Computed properties of Sc4CNO2 (I4/mmm)

The starting structure is a calculated one from the Alexandria database (agm004850355).

Our DFT code relaxed the cell in r2SCAN, with our DFT code's soft PAW datasets, plane waves to 500 eV, Gaussian smearing of 0.1 eV. A copy was also relaxed with PBEsol (our DFT code) and the machine-learned potential MACE-MPA-0.

Computing times, on virtual CPUs of a shared AMD EPYC server
Method | k-points | One run
r2SCAN (our DFT code) | 11×11×11 | 60 s on 1 CPU
PBEsol (our DFT code) | 11×11×11 | 30 s on 1 CPU
OFR2 (VASP) | 11×11×11 | not given
r2SCAN+rVV10 (VASP) | 11×11×11 | not given
HSE06 (our DFT code) | 9×9×9 | 33 s on 8 CPUs
MACE-MPA-0 | n/a | under 1 s on 1 CPU
One run is the wall time to compute the 8-atom cell from scratch, at fixed geometry with those k-points, plus any analysis of its bands, orbitals and charges, which differs between methods.

The formation energy's elemental references include diamond-cubic C. The resistivity is only the part that phonons cause in a perfect, ordered crystal, by the Boltzmann equation with harmonic phonons and no thermal expansion. In tests, half of 74 compounds measured 1.1 to 2 times r2SCAN's value, or 1.2 to 2.1 times PBEsol's, in part from their defects. A quarter measured more, carbides often several times as much, and a few about a third less than was computed. Oxides are less sure: in IrO₂, both functionals give only about a quarter of a clean crystal's value. The mean over directions is the inverse of the mean conductivity, and is near a polycrystal's value.

data_Sc4CNO2
_symmetry_space_group_name_H-M 'I4/mmm'
_symmetry_Int_Tables_number 139
_cell_length_a 4.522
_cell_length_b 4.522
_cell_length_c 8.971
_cell_angle_alpha 90
_cell_angle_beta 90
_cell_angle_gamma 90
loop_
_atom_site_label
_atom_site_fract_x
_atom_site_fract_y
_atom_site_fract_z
C1 0 0 0
N1 0 0 0.5
O1 0 0.5 0.25
Sc1 0 0.5 0
Sc2 0 0 0.25

Property | r2SCAN | PBEsol | MACE-MPA-0
Formation energy (eV/atom) | −2.487 | −2.347 | −2.332
Volume per atom (Å³) | 11.46 | 11.21 | 11.59
Resistivity from phonons at 300 K (mean over directions), in μΩ cm | 14.9 | 14.8 | n/a
Bulk modulus (GPa) | n/a | 196 | 184

It has no band gap in r2SCAN, and the states at the Fermi level are mainly Sc d. It has none in HSE06 either.

At 0 K, r2SCAN finds no imaginary vibration in a supercell of 512 atoms.